Magnetic moments of CsNiSi3O8 (C2)

The starting structure is that of RbAlSi3O8 (C2), with Al replaced by Ni, and Rb replaced by Cs.

Method
VASP relaxed the atoms and the lattice in PBE+U, with PBE PAW potentials (O, Si, Ni_pv, Cs_sv), a 520 eV cutoff, Gaussian smearing of 0.05 eV, U = 6.2 eV on Ni d and 3×3×4 k-points along the computed cell's own vectors. r2SCAN was run once at that geometry, with no U, from the same starting spins. The spins are collinear and spin–orbit coupling is left out, so no moment has an orbital part. An atom's moment is the part within a sphere round it, so the atoms' moments needn't add up to the cell's. In a test, such moments on V to Ni lay typically 0.2 to 0.4 μB from measured ordered moments. In a test, a search of spin orders like the one below ended with antiparallel spins for three in four known antiferromagnets, and with parallel ones for seven in eight ferromagnets.

Computing times, on virtual CPUs of a shared Intel Xeon server
Method | k-points | Work | Runs | Total CPU time
PBE+U (VASP) | 3×3×4 | 1 cell of 26 atoms, relaxed | 12 | 6.6 h
r2SCAN (VASP) | 3×3×4 | 1 cell of 26 atoms, fixed geometry | 1 | 75 min
A total includes any relaxation, mostly from another method's geometry, and further runs for band edges, spin states, other properties or references, whose cells and meshes can differ.

The PBE+U formation energy is against the pure elements, each relaxed by the same method but with no U on Ni. It includes the fitted corrections of Wang et al. (2021) that the Materials Project uses: −0.687 eV for each O and −2.541 eV for each Ni. In a test on known compounds, such values lay typically 0.05 eV per atom from measured enthalpies, and over 0.18 in one case of ten. It doesn't show whether the crystal is stable against other compounds.

Structure
The crystal is monoclinic (C2). Its 26-atom cell in POSCAR format:
CsNiSi3O8
1.0
4.6525 -6.7358 0.0497
4.6525 6.7358 0.0497
-3.193 0 6.538
O Si Ni Cs
16 6 2 2
Direct
0.3475 0.974 0.7825
0.9909 0.3228 0.7707
0.6772 0.0091 0.2293
0.026 0.6525 0.2175
0.1675 0.8325 0
0.8404 0.1596 0
0.9727 0.734 0.6213
0.7134 0.9778 0.5994
0.0222 0.2866 0.4006
0.266 0.0273 0.3787
0.3043 0.3252 0.7211
0.6748 0.6957 0.2789
0.2348 0.6097 0.7185
0.6431 0.2741 0.7402
0.7259 0.3569 0.2598
0.3903 0.7652 0.2815
0.1347 0.38 0.6494
0.62 0.8653 0.3506
0.1813 0.7874 0.7741
0.7913 0.1862 0.7772
0.8138 0.2087 0.2228
0.2126 0.8187 0.2259
0.3839 0.1403 0.653
0.8597 0.6161 0.347
0.6903 0.6845 0.8411
0.3155 0.3097 0.1589

Spin moments in μB, in the same order of atoms:
PBE+U: 0.16 0.01 −0.01 −0.16 0.00 0.00 −0.18 0.00 0.00 0.18 0.12 −0.12 0.01 0.14 −0.14 −0.01 0.01 −0.01 0.00 0.00 0.00 0.00 2.16 −2.16 0.00 0.00
r2SCAN: 0.19 0.01 −0.01 −0.19 0.00 0.00 −0.20 0.00 0.00 0.20 0.15 −0.15 0.01 0.17 −0.17 −0.01 0.01 −0.01 0.00 0.00 0.00 0.00 2.02 −2.02 0.00 0.00

Results
Net spin moment of the 26-atom cell: PBE+U gives 0.00 μB, r2SCAN gives 0.00 μB
Formation energy: PBE+U gives −2.689 eV/atom
Volume: PBE+U gives 15.84 Å³ per atom

In PBE+U the state given has antiparallel spins that cancel, and a gap at the computed k-points. Its spins started with sizes of 1 μB on Ni. The crystal was first relaxed from a start with parallel spins, and one other pattern of signs was then tried at that geometry. That lay 2 meV per atom of Ni below the first state, so it was relaxed in its turn and is the one given. The first had parallel spins, with a net moment of 6.00 μB for this cell. So small a difference leaves the true order open. The relaxation kept the symmetry of the atoms and their starting spins. Any distortions of under 0.02 Å were then averaged out.